Crystal record: SnSi7Ge2 (Cm)

This crystal was modelled from SnGe9 (Imm2; itself made from Ge by substitution) by replacing 77.8% of the Ge by Si in an ordered pattern.

How was it computed?
r2SCAN: meta-GGA DFT (our DFT code), gave the structure
HSE06: hybrid DFT (our DFT code), relaxed for itself
PBEsol: plane-wave DFT (our DFT code), relaxed for itself

Computing times, on virtual CPUs of a shared AMD EPYC server
Method | k-points | One run
r2SCAN (our DFT code) | 8×8×8 | 3.7 min on 1 CPU
PBEsol (our DFT code) | 8×8×8 | 2.5 min on 1 CPU
SCAN (VASP) | 8×8×8 | not given
r2SCAN-L (VASP) | 8×8×8 | not given
HSE06 (our DFT code) | 8×8×8 | 93 s on 12 CPUs
HSE12 (our DFT code) | 8×8×8 | 2.3 min on 12 CPUs
One run is the wall time to compute the 10-atom cell from scratch, at fixed geometry with those k-points, plus any analysis of its bands, orbitals and charges, which differs between methods.

Where are the atoms?
The crystal is monoclinic (Cm). Its primitive cell in extended XYZ format, in Å:
10
Lattice="-3.9524 0 0 0 0 -5.5981 1.9762 -9.891 -2.7991" pbc="T T T"
Si 0 -0.02 -0.207
Si 0 -2.036 -1.413
Si -1.976 -2.136 -2.731
Si -1.976 -4.014 -4.144
Si 0 -5.881 -6.998
Si -1.976 -5.916 -2.741
Si 0 -7.757 -5.588
Ge 0 -3.952 -5.538
Ge -1.976 -7.832 -4.214
Sn -1.976 -0.018 -4.213

What does the calculation predict?
Property | r2SCAN | HSE06 | PBEsol
Band gap (eV) | 0.45 | 0.77 | 0.16
Formation energy (eV/atom) | 0.055 | 0.057 | 0.051
Volume per atom (Å³) | 21.88 | 21.86 | 21.75
Bulk modulus (GPa) | n/a | n/a | 81

In r2SCAN the gap is indirect; the valence edge is mainly Si p and Sn p.

What is known of its stability?
At 0 K, r2SCAN finds no imaginary vibration at the zone centre. In r2SCAN it is unstable against its elements.